Relaxed structures: La2AsBi

In La2AsBi, one Bi atom in 7 was replaced by S or Sn. All runs used one cell of 28 atoms, in which the atoms and the lattice relaxed.

La2AsBi (R-3m), relaxed in HSE06:
{"group": "R-3m", "cell": {"a": 4.51, "c": 22.337}, "sites": [["As", "3b", 0, 0, 0.5], ["Bi", "3a", 0, 0, 0], ["La", "6c", 0, 0, 0.2438]]}

S substituting for Bi in La2AsBi (R-3m), 1 in 7, relaxed in r2SCAN:
{"group": "R-3", "cell": {"a": 11.902, "c": 22.202}, "sites": [["As", "3b", 0, 0, 0.5], ["As", "18f", 0.0439, 0.8076, 0.1667], ["Bi", "18f", 0.0498, 0.8095, 0.6663], ["La", "6c", 0, 0, 0.2442], ["La", "18f", 0.0457, 0.8154, 0.9125], ["La", "18f", 0.0488, 0.8095, 0.4234], ["S", "3a", 0, 0, 0]]}

S substituting for Bi in La2AsBi (R-3m), 1 in 7, relaxed in PBEsol:
{"group": "R-3", "cell": {"a": 11.719, "c": 21.885}, "sites": [["As", "3b", 0, 0, 0.5], ["As", "18f", 0.0435, 0.8069, 0.167], ["Bi", "18f", 0.0497, 0.8098, 0.6664], ["La", "6c", 0, 0, 0.2439], ["La", "18f", 0.0451, 0.8163, 0.9126], ["La", "18f", 0.049, 0.8094, 0.4238], ["S", "3a", 0, 0, 0]]}

S substituting for Bi in La2AsBi (R-3m), 1 in 7, relaxed in HSE06:
{"group": "R-3", "cell": {"a": 11.856, "c": 22.118}, "sites": [["As", "3b", 0, 0, 0.5], ["As", "18f", 0.0439, 0.2364, 0.1668], ["Bi", "18f", 0.0496, 0.2401, 0.6664], ["La", "6c", 0, 0, 0.2442], ["La", "18f", 0.0457, 0.2305, 0.9125], ["La", "18f", 0.0486, 0.2392, 0.4233], ["S", "3a", 0, 0, 0]]}

Sn substituting for Bi in La2AsBi (R-3m), 1 in 7, relaxed in r2SCAN:
{"group": "R-3", "cell": {"a": 11.942, "c": 22.496}, "sites": [["As", "3b", 0, 0, 0.5], ["As", "18f", 0.0469, 0.8082, 0.1671], ["Bi", "18f", 0.0485, 0.8098, 0.6667], ["La", "6c", 0, 0, 0.2434], ["La", "18f", 0.0472, 0.8104, 0.9103], ["La", "18f", 0.0478, 0.8096, 0.4231], ["Sn", "3a", 0, 0, 0]]}

Sn substituting for Bi in La2AsBi (R-3m), 1 in 7, relaxed in PBEsol:
{"group": "R-3", "cell": {"a": 11.732, "c": 22.238}, "sites": [["As", "3b", 0, 0, 0.5], ["As", "18f", 0.0468, 0.8081, 0.1671], ["Bi", "18f", 0.0487, 0.8097, 0.6668], ["La", "6c", 0, 0, 0.243], ["La", "18f", 0.0472, 0.8099, 0.9096], ["La", "18f", 0.0478, 0.8097, 0.4235], ["Sn", "3a", 0, 0, 0]]}

Sn substituting for Bi in La2AsBi (R-3m), 1 in 7, relaxed in HSE06:
{"group": "R-3", "cell": {"a": 11.89, "c": 22.432}, "sites": [["As", "3b", 0, 0, 0.5], ["As", "18f", 0.0469, 0.2387, 0.1671], ["Bi", "18f", 0.0487, 0.2388, 0.6667], ["La", "6c", 0, 0, 0.2434], ["La", "18f", 0.0472, 0.2369, 0.9102], ["La", "18f", 0.0479, 0.2382, 0.423], ["Sn", "3a", 0, 0, 0]]}
